Crystal record: PbFeNb2O7 (Cmc21)

The starting structure is that of Pb2Ta2O7 (Cmc21), with the Pb on one of its sites replaced by Fe, and Ta replaced by Nb.

Method
VASP relaxed the atoms and the lattice in PBE+U, with PBE PAW potentials (O, Fe_pv, Nb_pv, Pb_d), a 520 eV cutoff, Gaussian smearing of 0.05 eV, U = 5.3 eV on Fe d and 6×4×6 k-points along the computed cell's own vectors. r2SCAN was run once at that geometry, with no U, from the same starting spins. The spins are collinear and spin–orbit coupling is left out, so no moment has an orbital part. An atom's moment is the part within a sphere round it, so the atoms' moments needn't add up to the cell's. In a test, such moments on V to Ni lay typically 0.2 to 0.4 μB from measured ordered moments. In a test, a search of spin orders like the one below ended with antiparallel spins for three in four known antiferromagnets, and with parallel ones for seven in eight ferromagnets.

Computing times, on virtual CPUs of a shared server
Method | k-points | Work | Runs | Total CPU time
PBE+U (VASP) | 6×4×6 | 1 cell of 22 atoms, relaxed | 4 | 7.6 h
r2SCAN (VASP) | 6×4×6 | 1 cell of 22 atoms, fixed geometry | 1 | 4.5 h
A total includes any relaxation, mostly from another method's geometry, and further runs for band edges, spin states, other properties or references, whose cells and meshes can differ.

The atoms moved far, or the cell changed much in shape, as it relaxed. So its bonds may not be those of the starting structure. The PBE+U formation energy is against the pure elements, each relaxed by the same method but with no U on Fe. It includes the fitted corrections of Wang et al. (2021) that the Materials Project uses: −0.687 eV for each O and −2.256 eV for each Fe. In a test on known compounds, such values lay typically 0.05 eV per atom from measured enthalpies, and over 0.18 in one case of ten. It doesn't show whether the crystal is stable against other compounds.

Structure
The crystal is orthorhombic, Cmc21 (No. 36), with a = 3.976 Å, b = 27.571 Å, c = 6.032 Å. These and the sites are of the conventional cell, and the computed one has 22 atoms.

Element | Site | Position | Spin moment in PBE+U (μB) | Spin moment in r2SCAN (μB)
O | 4a | 0, 0.0977, 0.5644 | 0.08 | 0.15
O | 4a | 0, 0.0058, 0.9728 | 0.00 | 0.00
O | 4a | 0, 0.2082, 0.5664 | 0.00 | 0.00
O | 4a | 0, 0.1074, 0.0531 | 0.00 | 0.00
O | 4a | 0, 0.2092, 0.0166 | 0.00 | 0.00
O | 4a | 0, 0.3518, 0.2734 | 0.03 | 0.06
O | 4a | 0, 0.5506, 0.2810 | 0.03 | 0.06
Fe | 4a | 0, 0.4133, 0.0741 | 3.73 | 3.63
Nb | 4a | 0, 0.1593, 0.7963 | 0.00 | 0.00
Nb | 4a | 0, 0.0484, 0.2036 | 0.00 | 0.00
Pb | 4a | 0, 0.7154, 0.3021 | 0.00 | 0.00

Results
Net spin moment of the 22-atom cell: PBE+U gives 8.00 μB, r2SCAN gives 8.00 μB
Formation energy: PBE+U gives −2.459 eV/atom
Volume: PBE+U gives 15.03 Å³ per atom

In PBE+U the state given has parallel spins, and a gap at the computed k-points. Its spins started with sizes of 5 μB on Fe and 0.6 μB on Nb. The crystal was first relaxed from a start with parallel spins, and one other pattern of signs was then tried at that geometry. The first state is the one given. The other had antiparallel spins that cancel, and lay within 1 meV per atom of Fe of it, above or below. So small a difference leaves the true order open. The relaxation kept the symmetry of the atoms and their starting spins. Any distortions of under 0.02 Å were then averaged out.